Relaxed structures: BeSe

In BeSe, every Se atom was replaced by O, S or Te. Each began in the structure of BeSe, and the atoms and the lattice relaxed within its symmetry.

BeO (F-43m), relaxed in PBE (Quantum ESPRESSO):
{"group": "F-43m", "cell": {"a": 3.821}, "sites": [["Be", "4a", 0, 0, 0], ["O", "4c", 0.25, 0.25, 0.25]]}

BeS (F-43m), held on the lattice of BeSe, relaxed in PBE (Quantum ESPRESSO):
{"group": "F-43m", "cell": {"a": 5.173}, "sites": [["Be", "4a", 0, 0, 0], ["S", "4c", 0.25, 0.25, 0.25]]}
